Tetragonal CaSiN2 from first principles

CaSiN2 was built from BeSiN2 (I-42d) by replacing Be by Ca.

How was it computed?
Structure relaxed by r2SCAN in the program VASP. Also run on that structure: the hybrid HSE06 (VASP). Relaxed separately: PBEsol (Quantum ESPRESSO).

Computing times, on virtual CPUs of a shared Intel Xeon server
Method | k-points | One run
r2SCAN (VASP) | 9×9×9 | not given
PBEsol (Quantum ESPRESSO) | 9×9×9 | 3 min on 1 CPU
SCAN (VASP) | 9×9×9 | not given
HSE06 (VASP) | 5×5×5 | not given
HSE06+BSE (VASP) | 8×8×8 | not given
One run is the wall time to compute the 8-atom cell from scratch, at fixed geometry with those k-points, plus any analysis of its bands, orbitals and charges, which differs between methods. The time of a method with +BSE in its name includes its semilocal bands and screening, but not the run whose gap it borrows.

The cell's proportions changed by 51% as it relaxed.

Where are the atoms?
The crystal is tetragonal (I-42d). Its primitive cell in POSCAR format:
CaSiN2
1.0
-2.62 2.62 3.5019
2.62 -2.62 3.5019
2.62 2.62 -3.5019
Ca N Si
2 4 2
Direct
0.75 0.25 0.5
0 0 0
0.5205 0.625 0.3955
0.375 0.7705 0.8955
0.2295 0.125 0.6045
0.875 0.4795 0.1045
0.25 0.75 0.5
0.5 0.5 0

Ca has 4 N at 2.44 Å; Si has 4 N at 1.75 Å.

What does the calculation predict?
Property | Method and value
Band gap (eV) | r2SCAN gives 4.48, HSE06 gives 5.40, PBEsol gives 3.98
Formation energy (eV/atom) | r2SCAN gives −1.467, PBEsol gives −1.389
Volume per atom (Å³) | r2SCAN gives 12.02, PBEsol gives 11.89
Mean static permittivity | PBEsol gives 14.9
Bulk modulus (GPa) | PBEsol gives 143
Harmonic-mean electron mass (m_e) | r2SCAN gives 1.330, PBEsol gives 1.311

In r2SCAN the gap is indirect; the valence edge is mainly N p; the conduction edge is mainly Ca d. Excitons were added by the Bethe-Salpeter equation (HSE06+BSE, in VASP), on PBEsol bands moved rigidly to the gap of HSE06. In tests, such excitons' binding energies lay up to 35% above those of published calculations. The ions are held still. In a polar crystal their screening weakens the real binding, at times severalfold if it is well under 1 eV. The equation's k-mesh and limited bands can put its refractive index 5% off, or 10% near the absorption edge. HSE06's gap is often 1 to 3 eV too narrow in a wide-gap crystal, and about 1 eV in a thin film, which puts the excitons too low by as much, and an index up to 15% too high. In HSE06+BSE, the lowest direct exciton's binding energy is 0.52 eV, the lowest bright exciton's energy is 5.07 eV and the mean refractive index at 589 nm is 2.26. The binding energy counts from the smallest direct gap, and that exciton is bright.

What has been measured?
A sample of this composition has been made, with a cell that fits Pbca (Gál et al., 2004).

What is known of its stability?
At 0 K, r2SCAN finds no imaginary vibration at the zone centre.